Relaxed structures: AlB4N5

Hydrostatic pressure was applied to AlB4N5. The atoms and the lattice relaxed at each pressure.

AlB4N5 (I-4), relaxed in BEEF-vdW (VASP):
{"group": "I-4", "cell": {"a": 5.971, "c": 3.81}, "sites": [["Al", "2b", 0, 0, 0.5], ["B", "8g", 0.0982, 0.3049, 0.0058], ["N", "2d", 0, 0.5, 0.75], ["N", "8g", 0.1115, 0.7808, 0.2164]]}

AlB4N5 (I-4), at 2 GPa, relaxed in r2SCAN (VASP):
{"group": "I-4", "cell": {"a": 5.933, "c": 3.786}, "sites": [["Al", "2b", 0, 0, 0.5], ["B", "8g", 0.0982, 0.3049, 0.0056], ["N", "2d", 0, 0.5, 0.75], ["N", "8g", 0.1115, 0.781, 0.2168]]}

AlB4N5 (I-4), at 2 GPa, relaxed in PBEsol (VASP):
{"group": "I-4", "cell": {"a": 5.925, "c": 3.783}, "sites": [["Al", "2b", 0, 0, 0.5], ["B", "8g", 0.0984, 0.3052, 0.0054], ["N", "2d", 0, 0.5, 0.75], ["N", "8g", 0.1122, 0.7801, 0.2151]]}

AlB4N5 (I-4), at 2 GPa, relaxed in BEEF-vdW (VASP):
{"group": "I-4", "cell": {"a": 5.958, "c": 3.802}, "sites": [["Al", "2b", 0, 0, 0.5], ["B", "8g", 0.0982, 0.3049, 0.0057], ["N", "2d", 0, 0.5, 0.75], ["N", "8g", 0.1116, 0.7808, 0.2163]]}

AlB4N5 (I-4), at 4 GPa, relaxed in r2SCAN (VASP):
{"group": "I-4", "cell": {"a": 5.922, "c": 3.779}, "sites": [["Al", "2b", 0, 0, 0.5], ["B", "8g", 0.0982, 0.3049, 0.0055], ["N", "2d", 0, 0.5, 0.75], ["N", "8g", 0.1115, 0.781, 0.2167]]}

AlB4N5 (I-4), at 4 GPa, relaxed in PBEsol (VASP):
{"group": "I-4", "cell": {"a": 5.913, "c": 3.776}, "sites": [["Al", "2b", 0, 0, 0.5], ["B", "8g", 0.0984, 0.3052, 0.0053], ["N", "2d", 0, 0.5, 0.75], ["N", "8g", 0.1122, 0.7801, 0.215]]}

AlB4N5 (I-4), at 4 GPa, relaxed in BEEF-vdW (VASP):
{"group": "I-4", "cell": {"a": 5.946, "c": 3.795}, "sites": [["Al", "2b", 0, 0, 0.5], ["B", "8g", 0.0983, 0.305, 0.0056], ["N", "2d", 0, 0.5, 0.75], ["N", "8g", 0.1117, 0.7807, 0.2162]]}

AlB4N5 (I-4), at 6 GPa, relaxed in r2SCAN (VASP):
{"group": "I-4", "cell": {"a": 5.91, "c": 3.772}, "sites": [["Al", "2b", 0, 0, 0.5], ["B", "8g", 0.0983, 0.305, 0.0055], ["N", "2d", 0, 0.5, 0.75], ["N", "8g", 0.1116, 0.781, 0.2166]]}

AlB4N5 (I-4), at 6 GPa, relaxed in PBEsol (VASP):
{"group": "I-4", "cell": {"a": 5.902, "c": 3.769}, "sites": [["Al", "2b", 0, 0, 0.5], ["B", "8g", 0.0984, 0.3053, 0.0052], ["N", "2d", 0, 0.5, 0.75], ["N", "8g", 0.1122, 0.7801, 0.2149]]}

AlB4N5 (I-4), at 6 GPa, relaxed in BEEF-vdW (VASP):
{"group": "I-4", "cell": {"a": 5.934, "c": 3.788}, "sites": [["Al", "2b", 0, 0, 0.5], ["B", "8g", 0.0983, 0.305, 0.0056], ["N", "2d", 0, 0.5, 0.75], ["N", "8g", 0.1117, 0.7807, 0.2161]]}

AlB4N5 (I-4), at 8 GPa, relaxed in r2SCAN (VASP):
{"group": "I-4", "cell": {"a": 5.899, "c": 3.765}, "sites": [["Al", "2b", 0, 0, 0.5], ["B", "8g", 0.0983, 0.305, 0.0054], ["N", "2d", 0, 0.5, 0.75], ["N", "8g", 0.1116, 0.7809, 0.2165]]}

AlB4N5 (I-4), at 8 GPa, relaxed in PBEsol (VASP):
{"group": "I-4", "cell": {"a": 5.89, "c": 3.762}, "sites": [["Al", "2b", 0, 0, 0.5], ["B", "8g", 0.0985, 0.3053, 0.0052], ["N", "2d", 0, 0.5, 0.75], ["N", "8g", 0.1123, 0.78, 0.2148]]}

AlB4N5 (I-4), at 8 GPa, relaxed in BEEF-vdW (VASP):
{"group": "I-4", "cell": {"a": 5.922, "c": 3.781}, "sites": [["Al", "2b", 0, 0, 0.5], ["B", "8g", 0.0983, 0.305, 0.0055], ["N", "2d", 0, 0.5, 0.75], ["N", "8g", 0.1118, 0.7807, 0.216]]}
